Relaxed structures: Y2InN

Films of Y2InN were cut with (001) or (110) faces. Each has the bulk's composition, and bare surfaces. Indices refer to the conventional cell of the ordered crystal (Cmcm). The in-plane lattice was held at the bulk's, and all atoms relaxed.

Y2InN (Cmcm), relaxed in PBEsol:
{"group": "Cmcm", "cell": {"a": 3.475, "b": 18.983, "c": 4.807}, "sites": [["In", "4c", 0, 0.4564, 0.75], ["N", "4c", 0, 0.2996, 0.25], ["Y", "4c", 0, 0.1143, 0.75], ["Y", "4c", 0, 0.2883, 0.75]]}

The (001) surface of Y2InN (Cmcm), 12.0 Å film, relaxed in r2SCAN:
20
Lattice="9.7525 -0.0106 0 -0.6346 3.4712 0 0 0 22.6105" pbc="T T F"
In 8.73 1.596 6.27
Y 2.15 0.393 6.52
Y 5.384 0.984 6.518
N 3.476 2.429 6.506
N 5.628 1.029 8.818
Y 6.965 3.067 8.834
In 0.454 1.877 8.87
Y 3.648 2.461 8.917
Y 2.152 0.393 11.305
Y 5.466 0.999 11.305
In 8.63 1.578 11.305
N 3.501 2.434 11.305
In 0.454 1.877 13.74
Y 3.648 2.461 13.693
N 5.628 1.029 13.793
Y 6.965 3.067 13.776
Y 2.15 0.393 16.09
Y 5.384 0.984 16.093
N 3.476 2.429 16.105
In 8.73 1.596 16.34

The (001) surface of Y2InN (Cmcm), 12.0 Å film, relaxed in PBEsol:
20
Lattice="9.6491 -0.0022 0 -0.625 3.4183 0 0 0 22.6105" pbc="T T F"
In 8.636 1.579 6.314
Y 2.138 0.391 6.548
Y 5.338 0.976 6.548
N 3.428 2.393 6.533
N 5.567 1.018 8.837
In 0.46 1.85 8.887
Y 3.616 2.427 8.932
Y 6.885 3.025 8.855
Y 2.133 0.39 11.305
Y 5.406 0.988 11.305
In 8.534 1.56 11.305
N 3.454 2.398 11.305
In 0.46 1.85 13.724
Y 3.616 2.427 13.679
N 5.567 1.018 13.774
Y 6.885 3.025 13.755
Y 2.138 0.391 16.063
Y 5.338 0.976 16.063
N 3.428 2.393 16.078
In 8.636 1.579 16.297

The (110) surface of Y2InN (Cmcm), 10.3 Å film, relaxed in r2SCAN:
24
Lattice="4.8371 0 0 0 9.7525 0 0 0 22.4705" pbc="T T F"
Y 1.209 2.004 6.621
Y 1.209 5.428 6.905
N 3.628 5.531 7.344
In 1.209 8.625 7.705
In 3.628 0.493 7.877
N 1.209 3.455 8.35
Y 3.628 3.674 8.509
Y 3.628 7.007 8.956
Y 1.209 1.49 10.013
Y 1.209 4.821 10.497
N 3.628 4.986 10.54
In 1.209 8.014 10.974
In 3.628 9.598 11.497
N 1.209 2.874 11.93
Y 3.628 3.039 11.973
Y 3.628 6.37 12.457
Y 1.209 0.853 13.514
Y 1.209 4.186 13.962
N 3.628 4.405 14.12
In 1.209 7.367 14.594
In 3.628 8.988 14.765
N 1.209 2.328 15.126
Y 3.628 2.432 15.565
Y 3.628 5.856 15.85

The (110) surface of Y2InN (Cmcm), 10.3 Å film, relaxed in PBEsol:
24
Lattice="4.8069 0 0 0 9.6491 0 0 0 22.4705" pbc="T T F"
Y 1.202 1.92 6.701
Y 1.202 5.308 6.969
N 3.605 5.42 7.357
In 1.202 8.466 7.766
In 3.605 0.428 7.997
N 1.202 3.361 8.409
Y 3.605 3.591 8.556
Y 3.605 6.874 8.99
Y 1.202 1.48 10.029
Y 1.202 4.763 10.502
N 3.605 4.94 10.533
In 1.202 7.914 11.032
In 3.605 9.512 11.438
N 1.202 2.837 11.937
Y 3.605 3.014 11.968
Y 3.605 6.296 12.441
Y 1.202 0.903 13.481
Y 1.202 4.185 13.915
N 3.605 4.416 14.062
In 1.202 7.348 14.473
In 3.605 8.96 14.704
N 1.202 2.357 15.113
Y 3.605 2.468 15.501
Y 3.605 5.856 15.769
